Relaxed structures: CdZnSSe

Biaxial strain was applied to CdZnSSe in the (001) plane. Positive strain is tensile. Indices refer to the conventional cell of the ordered crystal (Pmm2). On the tetragonal axes of the simpler crystal in which S and Se aren't told apart, (001) is of the type {001}. The atoms and the rest of the lattice relaxed, so that the only stress is the imposed one.

CdZnSSe (Pmm2), -1.6% biaxial strain in the (001) plane, relaxed in PBE (VASP):
{"group": "Pmm2", "cell": {"a": 4.009, "b": 4.058, "c": 6.0}, "sites": [["Cd", "1d", 0.5, 0.5, 0.9869], ["S", "1c", 0.5, 0, 0.7268], ["Se", "1b", 0, 0.5, 0.275], ["Zn", "1a", 0, 0, 0.5113]]}

CdZnSSe (Pmm2), -0.8% biaxial strain in the (001) plane, relaxed in PBE (VASP):
{"group": "Pmm2", "cell": {"a": 4.042, "b": 4.091, "c": 5.943}, "sites": [["Cd", "1d", 0.5, 0.5, 0.9867], ["S", "1c", 0.5, 0, 0.7267], ["Se", "1b", 0, 0.5, 0.2751], ["Zn", "1a", 0, 0, 0.5114]]}

CdZnSSe (Pmm2), +0.8% biaxial strain in the (001) plane, relaxed in PBE (VASP):
{"group": "Pmm2", "cell": {"a": 4.107, "b": 4.157, "c": 5.826}, "sites": [["Cd", "1d", 0.5, 0.5, 0.9865], ["S", "1c", 0.5, 0, 0.7267], ["Se", "1b", 0, 0.5, 0.2756], ["Zn", "1a", 0, 0, 0.5113]]}

CdZnSSe (Pmm2), +1.6% biaxial strain in the (001) plane, relaxed in PBE (VASP):
{"group": "Pmm2", "cell": {"a": 4.14, "b": 4.19, "c": 5.766}, "sites": [["Cd", "1d", 0.5, 0.5, 0.9862], ["S", "1c", 0.5, 0, 0.7266], ["Se", "1b", 0, 0.5, 0.2758], ["Zn", "1a", 0, 0, 0.5114]]}

CdZnSSe (Pmm2), +1.6% biaxial strain in the (001) plane, other dimensions held, relaxed in PBE (VASP):
{"group": "Pmm2", "cell": {"a": 4.14, "b": 4.19, "c": 5.885}, "sites": [["Cd", "1d", 0.5, 0.5, 0.9866], ["S", "1c", 0.5, 0, 0.7269], ["Se", "1b", 0, 0.5, 0.2751], ["Zn", "1a", 0, 0, 0.5113]]}
